Relaxed structures: LuHCl

In a sheet of LuHCl, one H atom in 8 was replaced by C, O or F. All runs used one cell of 24 atoms, in which the atoms and the in-plane lattice relaxed.

A sheet of LuHCl, relaxed in PBEsol (our DFT code):
24
Lattice="3.5932 -6.2236 0 3.5932 6.2236 0 0 0 19.0323" pbc="T T F"
Cl 3.593 -4.149 6.559
Cl 1.797 -1.037 6.559
Cl 5.39 -1.037 6.559
Cl 3.593 2.075 6.559
Lu 1.797 -3.112 8.218
Lu 0 0 8.218
Lu 3.593 0 8.218
Lu 1.797 3.112 8.218
H 3.593 -2.075 8.712
H 1.797 1.037 8.712
H 5.39 1.037 8.712
H 3.593 4.149 8.712
H 1.797 -3.112 10.321
H 0 0 10.321
H 3.593 0 10.321
H 1.797 3.112 10.321
Lu 3.593 -2.075 10.814
Lu 1.797 1.037 10.814
Lu 5.39 1.037 10.814
Lu 3.593 4.149 10.814
Cl 3.593 -4.149 12.473
Cl 1.797 -1.037 12.473
Cl 5.39 -1.037 12.473
Cl 3.593 2.075 12.473

A sheet of LuHCl, relaxed in SG4 (VASP):
24
Lattice="3.5975 -6.231 0 3.5975 6.231 0 0 0 19.0323" pbc="T T F"
Cl 3.597 -4.154 6.545
Cl 1.799 -1.038 6.545
Cl 5.396 -1.038 6.545
Cl 3.597 2.077 6.545
Lu 1.799 -3.115 8.214
Lu 0 0 8.214
Lu 3.597 0 8.214
Lu 1.799 3.115 8.214
H 3.597 -2.077 8.707
H 1.799 1.038 8.707
H 5.396 1.038 8.707
H 3.597 4.154 8.707
H 1.799 -3.115 10.326
H 0 0 10.326
H 3.597 0 10.326
H 1.799 3.115 10.326
Lu 3.597 -2.077 10.819
Lu 1.799 1.038 10.819
Lu 5.396 1.038 10.819
Lu 3.597 4.154 10.819
Cl 3.597 -4.154 12.487
Cl 1.799 -1.038 12.487
Cl 5.396 -1.038 12.487
Cl 3.597 2.077 12.487

A sheet of LuHCl, relaxed in r2SCAN+rVV10 (our DFT code):
24
Lattice="3.6076 -6.2485 0 3.6076 6.2485 0 0 0 19.0323" pbc="T T F"
Cl 3.608 -4.166 6.536
Cl 1.804 -1.041 6.536
Cl 5.411 -1.041 6.536
Cl 3.608 2.083 6.536
Lu 1.804 -3.124 8.216
Lu 0 0 8.216
Lu 3.608 0 8.216
Lu 1.804 3.124 8.216
H 3.608 -2.083 8.704
H 1.804 1.041 8.704
H 5.411 1.041 8.704
H 3.608 4.166 8.704
H 1.804 -3.124 10.328
H 0 0 10.328
H 3.608 0 10.328
H 1.804 3.124 10.328
Lu 3.608 -2.083 10.816
Lu 1.804 1.041 10.816
Lu 5.411 1.041 10.816
Lu 3.608 4.166 10.816
Cl 3.608 -4.166 12.496
Cl 1.804 -1.041 12.496
Cl 5.411 -1.041 12.496
Cl 3.608 2.083 12.496

C substituting for H in a sheet of LuHCl, 1 in 8, spin-polarized, relaxed in r2SCAN (our DFT code):
24
Lattice="3.6794 -6.373 0 3.6794 6.373 0 0 0 19.0323" pbc="T T F"
Cl 5.519 -1.062 6.441
Cl 3.59 -4.197 6.462
Cl 1.84 -1.165 6.462
Cl 3.768 2.176 6.462
Lu 0.056 0.032 8.134
Lu 3.623 0.032 8.134
Lu 1.84 3.122 8.134
Lu 1.84 -3.186 8.201
H 3.642 -2.146 8.748
H 5.519 1.106 8.748
H 3.717 4.227 8.748
C 1.84 1.062 8.796
H 1.84 -3.186 10.294
H 5.519 -3.15 10.371
H 3.711 -0.018 10.371
H 7.327 -0.018 10.371
Lu 3.712 -2.106 10.846
Lu 5.519 1.025 10.846
Lu 3.647 4.267 10.846
Lu 1.84 1.062 10.914
Cl 3.635 -4.223 12.505
Cl 1.84 -1.114 12.505
Cl 5.519 -1.062 12.545
Cl 3.724 2.15 12.505

C substituting for H in a sheet of LuHCl, 1 in 8, spin-polarized, relaxed in PBEsol (our DFT code):
24
Lattice="3.6405 -6.3055 0 3.6405 6.3055 0 0 0 19.0323" pbc="T T F"
Cl 5.461 -1.051 6.449
Cl 3.551 -4.152 6.487
Cl 1.82 -1.154 6.487
Cl 3.73 2.153 6.487
Lu 0.046 0.026 8.144
Lu 3.595 0.026 8.144
Lu 1.82 3.1 8.144
Lu 1.82 -3.153 8.208
H 3.61 -2.119 8.756
C 1.82 1.051 8.797
H 5.461 1.086 8.756
H 3.671 4.186 8.756
H 1.82 -3.153 10.291
H 5.461 -3.121 10.348
H 3.668 -0.016 10.348
H 7.254 -0.016 10.348
Lu 3.669 -2.086 10.845
Lu 5.461 1.018 10.845
Lu 3.612 4.22 10.845
Lu 1.82 1.051 10.911
Cl 3.597 -4.178 12.491
Cl 1.82 -1.102 12.491
Cl 5.461 -1.051 12.52
Cl 3.684 2.127 12.491

C substituting for H in a sheet of LuHCl, 1 in 8, spin-polarized, relaxed in r2SCAN+rVV10 (our DFT code):
24
Lattice="3.6587 -6.3371 0 3.6587 6.3371 0 0 0 19.0323" pbc="T T F"
Cl 5.488 -1.056 6.436
Cl 3.572 -4.175 6.463
Cl 1.829 -1.156 6.463
Cl 3.745 2.162 6.463
Lu 0.05 0.029 8.136
Lu 3.608 0.029 8.136
Lu 1.829 3.11 8.136
Lu 1.829 -3.169 8.203
H 3.623 -2.133 8.749
H 5.488 1.097 8.749
H 3.694 4.204 8.749
C 1.829 1.056 8.798
H 1.829 -3.169 10.292
H 5.488 -3.134 10.368
H 3.688 -0.017 10.368
H 7.288 -0.017 10.368
Lu 3.689 -2.095 10.844
Lu 5.488 1.021 10.844
Lu 3.628 4.242 10.844
Lu 1.829 1.056 10.914
Cl 3.615 -4.199 12.507
Cl 1.829 -1.107 12.507
Cl 5.488 -1.056 12.544
Cl 3.703 2.138 12.507

O substituting for H in a sheet of LuHCl, 1 in 8, spin-polarized, relaxed in r2SCAN (our DFT code):
24
Lattice="3.6502 -6.3223 0 3.6502 6.3223 0 0 0 19.0323" pbc="T T F"
Cl 3.601 -4.186 6.51
Cl 1.825 -1.111 6.51
Cl 5.475 -1.054 6.5
Cl 3.7 2.136 6.51
Lu 1.825 -3.161 8.237
Lu 0.015 0.009 8.199
Lu 3.635 0.009 8.199
Lu 1.825 3.144 8.199
H 3.657 -2.104 8.723
H 5.475 1.046 8.723
O 1.825 1.054 8.66
H 3.643 4.219 8.723
H 5.475 -3.155 10.322
H 3.655 -0.003 10.322
H 7.295 -0.003 10.322
H 1.825 -3.161 10.35
Lu 3.639 -2.114 10.834
Lu 1.825 1.054 10.819
Lu 5.475 1.066 10.834
Lu 3.661 4.208 10.834
Cl 3.652 -4.216 12.521
Cl 1.825 -1.052 12.521
Cl 5.475 -1.054 12.495
Cl 3.649 2.107 12.521

O substituting for H in a sheet of LuHCl, 1 in 8, spin-polarized, relaxed in PBEsol (our DFT code):
24
Lattice="3.6169 -6.2646 0 3.6169 6.2646 0 0 0 19.0323" pbc="T T F"
Cl 3.565 -4.146 6.531
Cl 1.808 -1.104 6.531
Cl 5.425 -1.044 6.513
Cl 3.669 2.118 6.531
Lu 1.808 -3.132 8.24
Lu 0.009 0.005 8.205
Lu 3.608 0.005 8.205
Lu 1.808 3.122 8.205
H 3.622 -2.085 8.733
O 1.808 1.044 8.66
H 5.425 1.038 8.733
H 3.612 4.179 8.733
H 1.808 -3.132 10.339
H 5.425 -3.123 10.315
H 3.625 -0.005 10.315
H 7.225 -0.005 10.315
Lu 3.606 -2.095 10.832
Lu 1.808 1.044 10.813
Lu 5.425 1.057 10.832
Lu 3.628 4.17 10.832
Cl 3.619 -4.178 12.499
Cl 1.808 -1.041 12.499
Cl 5.425 -1.044 12.473
Cl 3.614 2.087 12.499

O substituting for H in a sheet of LuHCl, 1 in 8, spin-polarized, relaxed in r2SCAN+rVV10 (our DFT code):
24
Lattice="3.632 -6.2909 0 3.632 6.2909 0 0 0 19.0323" pbc="T T F"
Cl 3.584 -4.166 6.512
Cl 1.816 -1.104 6.512
Cl 5.448 -1.048 6.5
Cl 3.68 2.125 6.512
Lu 1.816 -3.145 8.239
Lu 0.012 0.007 8.202
Lu 3.62 0.007 8.202
Lu 1.816 3.132 8.202
H 3.638 -2.093 8.724
O 1.816 1.048 8.661
H 5.448 1.041 8.724
H 3.626 4.197 8.724
H 1.816 -3.145 10.348
H 5.448 -3.139 10.32
H 3.637 -0.003 10.32
H 7.259 -0.003 10.32
Lu 3.621 -2.104 10.832
Lu 1.816 1.048 10.817
Lu 5.448 1.062 10.832
Lu 3.643 4.187 10.832
Cl 3.633 -4.195 12.52
Cl 1.816 -1.047 12.52
Cl 5.448 -1.048 12.493
Cl 3.631 2.096 12.52

F substituting for H in a sheet of LuHCl, 1 in 8, relaxed in r2SCAN (our DFT code):
24
Lattice="3.6552 -6.331 0 3.6552 6.331 0 0 0 19.0323" pbc="T T F"
Cl 3.642 -4.213 6.548
Cl 1.828 -1.071 6.548
Cl 5.483 -1.055 6.488
Cl 3.669 2.118 6.548
Lu 1.828 -3.165 8.238
Lu 5.483 -3.087 8.201
Lu 3.723 -0.039 8.201
Lu 7.243 -0.039 8.201
F 1.828 1.055 8.62
H 3.668 -2.103 8.693
H 5.483 1.041 8.693
H 3.643 4.228 8.693
H 0.006 0.003 10.317
H 3.65 0.003 10.317
H 1.828 3.159 10.317
H 1.828 -3.165 10.373
Lu 3.641 -2.119 10.826
Lu 5.483 1.072 10.826
Lu 3.67 4.212 10.826
Lu 1.828 1.055 10.873
Cl 3.654 -4.22 12.523
Cl 1.828 -1.056 12.523
Cl 5.483 -1.055 12.473
Cl 3.656 2.111 12.523

F substituting for H in a sheet of LuHCl, 1 in 8, relaxed in PBEsol (our DFT code):
24
Lattice="3.624 -6.2769 0 3.624 6.2769 0 0 0 19.0323" pbc="T T F"
Cl 5.436 -1.046 6.508
Cl 3.608 -4.176 6.571
Cl 1.812 -1.064 6.571
Cl 3.639 2.101 6.571
Lu 1.812 -3.138 8.241
Lu 5.436 -3.057 8.206
Lu 3.695 -0.041 8.206
Lu 7.177 -0.041 8.206
F 1.812 1.046 8.623
H 3.631 -2.088 8.706
H 5.436 1.038 8.706
H 3.617 4.189 8.706
H 0.001 0.001 10.311
H 3.623 0.001 10.311
H 1.812 3.137 10.311
H 1.812 -3.138 10.361
Lu 3.609 -2.101 10.823
Lu 5.436 1.064 10.823
Lu 3.639 4.176 10.823
Lu 1.812 1.046 10.864
Cl 5.436 -1.046 12.448
Cl 3.624 -4.184 12.498
Cl 1.812 -1.046 12.498
Cl 3.624 2.092 12.498

F substituting for H in a sheet of LuHCl, 1 in 8, relaxed in SG4 (VASP):
24
Lattice="3.6266 -6.2815 0 3.6266 6.2815 0 0 0 19.0323" pbc="T T F"
Cl 5.44 -1.047 6.489
Cl 3.61 -4.178 6.556
Cl 1.813 -1.066 6.556
Cl 3.643 2.103 6.556
Lu 1.813 -3.141 8.236
Lu 5.44 -3.056 8.2
Lu 3.7 -0.043 8.2
Lu 7.179 -0.043 8.2
F 1.813 1.047 8.618
H 3.633 -2.09 8.701
H 5.44 1.039 8.701
H 3.62 4.191 8.701
H 0.001 0 10.315
H 3.626 0 10.315
H 1.813 3.14 10.315
H 1.813 -3.141 10.368
Lu 3.612 -2.102 10.828
Lu 5.44 1.064 10.828
Lu 3.641 4.179 10.828
Lu 1.813 1.047 10.87
Cl 3.626 -4.187 12.513
Cl 1.813 -1.048 12.513
Cl 5.44 -1.047 12.464
Cl 3.628 2.094 12.513

F substituting for H in a sheet of LuHCl, 1 in 8, relaxed in r2SCAN+rVV10 (our DFT code):
24
Lattice="3.6374 -6.3001 0 3.6374 6.3001 0 0 0 19.0323" pbc="T T F"
Cl 3.625 -4.193 6.55
Cl 1.819 -1.065 6.55
Cl 5.456 -1.05 6.49
Cl 3.65 2.107 6.55
Lu 1.819 -3.15 8.239
Lu 5.456 -3.072 8.205
Lu 3.705 -0.039 8.205
Lu 7.207 -0.039 8.205
F 1.819 1.05 8.623
H 3.648 -2.094 8.695
H 5.456 1.038 8.695
H 3.627 4.206 8.695
H 0.005 0.003 10.316
H 3.632 0.003 10.316
H 1.819 3.144 10.316
H 1.819 -3.15 10.37
Lu 3.622 -2.109 10.823
Lu 5.456 1.067 10.823
Lu 3.652 4.191 10.823
Lu 1.819 1.05 10.869
Cl 3.636 -4.199 12.52
Cl 1.819 -1.051 12.52
Cl 5.456 -1.05 12.471
Cl 3.638 2.101 12.52
